Computed properties of Ta2Re2STe7 (P3m1)

Ta2Re2STe7 was built from Mo2Re2STe7 (P3m1; itself made from MoTe2 by substitution) by replacing Mo by V, then replacing V by Ta.

How was it computed?
The geometry is from r2SCAN+rVV10 (our DFT code, 500 eV cutoff) under symmetry constraints. Single-point runs followed with the hybrid HSE06 (our DFT code).

Computing times, on virtual CPUs of a shared Intel Xeon server
Method | k-points | One run
r2SCAN+rVV10 (our DFT code) | 11×11×1 | 2 min on 4 CPUs
TASK (VASP) | 11×11×1 | not given
r2SCAN (our DFT code) | 11×11×1 | 4.8 min on 1 CPU
HSE06 (our DFT code) | 10×10×1 | 5.4 min on 12 CPUs
One run is the wall time to compute the 12-atom cell from scratch, at fixed geometry with those k-points, plus any analysis of its bands, orbitals and charges, which differs between methods.

A machine-learned potential finds that this structure, once disturbed, distorts and gains at least 50 meV per atom. r2SCAN+rVV10 tends to overstate a metal's moments. The formation energy's elemental references include the S8 molecule. HSE06 tends to make a metal's bands too wide and its moments too large, so a GGA is often nearer to measurement. The density of states is a broadened average over interpolated bands, and can be 20% or more from the value at the Fermi level itself. The spins were started parallel, and another order may lie lower.

Where are the atoms?
The crystal is trigonal (P3m1). Its primitive cell in POSCAR format:
Ta2Re2STe7
1.0
3.6085 0 0
-1.8043 3.1251 0
0 0 27.1554
S Ta Te Re
1 2 7 2
Direct
0.3333 0.6667 0.3082
0.6667 0.3333 0.3594
0.3333 0.6667 0.625
0.6667 0.3333 0.0669
0.6667 0.3333 0.1924
0.3333 0.6667 0.4291
0.3333 0.6667 0.817
0.6667 0.3333 0.5571
0.6667 0.3333 0.693
0.3333 0.6667 0.9424
0.3333 0.6667 0.1296
0.6667 0.3333 0.8798

What does the calculation predict?
Property | Method and value
Formation energy (eV/atom) | r2SCAN+rVV10 gives −0.219
Spin moment per atom (μB) | r2SCAN+rVV10 gives 0.24, HSE06 gives 0.29
Volume per atom (Å³) | r2SCAN+rVV10 gives 25.52
Density of states within 0.4 eV of E_F (states/eV per atom) | r2SCAN+rVV10 gives 0.49, HSE06 gives 0.32

It has no band gap in r2SCAN+rVV10, and the states at the Fermi level are mainly Ta d, Re d and Te p. It has none in HSE06 either. LDA in the program GPAW disagrees on the density of states within 0.4 eV of E_F, giving 0.77 states/eV per atom. rVV10 in our DFT code disagrees on the density of states within 0.4 eV of E_F, giving 0.76 states/eV per atom.